Relaxed structures: Y2CaSe4

In Y2CaSe4, one Y atom in 8 was replaced by Sc, Zr or Hf. All runs used one cell of 28 atoms, in which the atoms and the lattice relaxed.

Y2CaSe4 (I41/amd), relaxed in PBE (VASP):
{"group": "I4_1/amd", "origin": 2, "cell": {"a": 8.505, "c": 12.017}, "sites": [["Ca", "4b", 0, 0.25, 0.375], ["Se", "16h", 0, 0.0217, 0.7607], ["Y", "8c", 0, 0, 0]]}

Sc substituting for Y in Y2CaSe4 (I41/amd), 1 in 8, relaxed in PBE (VASP):
{"group": "P2/m", "cell": {"a": 8.443, "b": 8.496, "c": 11.95, "beta": 90.5}, "sites": [["Ca", "2m", 0.2517, 0, 0.3737], ["Ca", "2n", 0.2476, 0.5, 0.1214], ["Sc", "1d", 0.5, 0, 0], ["Se", "2m", 0.0242, 0, 0.7604], ["Se", "2m", 0.4842, 0, 0.7702], ["Se", "2n", 0.0242, 0.5, 0.742], ["Se", "2n", 0.482, 0.5, 0.7401], ["Se", "4o", 0.2504, 0.2702, 0.5117], ["Se", "4o", 0.2597, 0.2211, 0.9926], ["Y", "1a", 0, 0, 0], ["Y", "1f", 0, 0.5, 0.5], ["Y", "1h", 0.5, 0.5, 0.5], ["Y", "4o", 0.2543, 0.2492, 0.7528]]}

Zr substituting for Y in Y2CaSe4 (I41/amd), 1 in 8, spin-polarized, relaxed in PBE (VASP):
{"group": "P2/m", "cell": {"a": 8.432, "b": 8.521, "c": 11.921, "beta": 90.7}, "sites": [["Ca", "2m", 0.2489, 0, 0.3751], ["Ca", "2n", 0.246, 0.5, 0.1224], ["Se", "2m", 0.0264, 0, 0.7601], ["Se", "2m", 0.4858, 0, 0.7688], ["Se", "2n", 0.0258, 0.5, 0.7427], ["Se", "2n", 0.4825, 0.5, 0.7408], ["Se", "4o", 0.2505, 0.2706, 0.5115], ["Se", "4o", 0.2601, 0.2214, 0.9939], ["Y", "1a", 0, 0, 0], ["Y", "1f", 0, 0.5, 0.5], ["Y", "1h", 0.5, 0.5, 0.5], ["Y", "4o", 0.2554, 0.2497, 0.7529], ["Zr", "1d", 0.5, 0, 0]]}

Hf substituting for Y in Y2CaSe4 (I41/amd), 1 in 8, spin-polarized, relaxed in PBE (VASP):
{"group": "P2/m", "cell": {"a": 8.409, "b": 8.508, "c": 11.927, "beta": 90.76}, "sites": [["Ca", "2m", 0.2492, 0, 0.3747], ["Ca", "2n", 0.2468, 0.5, 0.1215], ["Hf", "1d", 0.5, 0, 0], ["Se", "2m", 0.0258, 0, 0.7608], ["Se", "2m", 0.4878, 0, 0.7724], ["Se", "2n", 0.0248, 0.5, 0.7432], ["Se", "2n", 0.4831, 0.5, 0.7405], ["Se", "4o", 0.2506, 0.2697, 0.512], ["Se", "4o", 0.2637, 0.2201, 0.9941], ["Y", "1a", 0, 0, 0], ["Y", "1f", 0, 0.5, 0.5], ["Y", "1h", 0.5, 0.5, 0.5], ["Y", "4o", 0.2549, 0.2501, 0.7529]]}

Hf substituting for Y in Y2CaSe4 (I41/amd), 1 in 8, spin-polarized, relaxed in r2SCAN (VASP):
{"group": "P2/m", "cell": {"a": 8.379, "b": 8.479, "c": 11.891, "beta": 90.79}, "sites": [["Ca", "2m", 0.2495, 0, 0.3744], ["Ca", "2n", 0.2466, 0.5, 0.121], ["Hf", "1d", 0.5, 0, 0], ["Se", "2m", 0.0258, 0, 0.7608], ["Se", "2m", 0.488, 0, 0.7729], ["Se", "2n", 0.0248, 0.5, 0.7433], ["Se", "2n", 0.4838, 0.5, 0.7405], ["Se", "4o", 0.2506, 0.2695, 0.512], ["Se", "4o", 0.2641, 0.2199, 0.9939], ["Y", "1a", 0, 0, 0], ["Y", "1f", 0, 0.5, 0.5], ["Y", "1h", 0.5, 0.5, 0.5], ["Y", "4o", 0.2553, 0.2501, 0.7529]]}
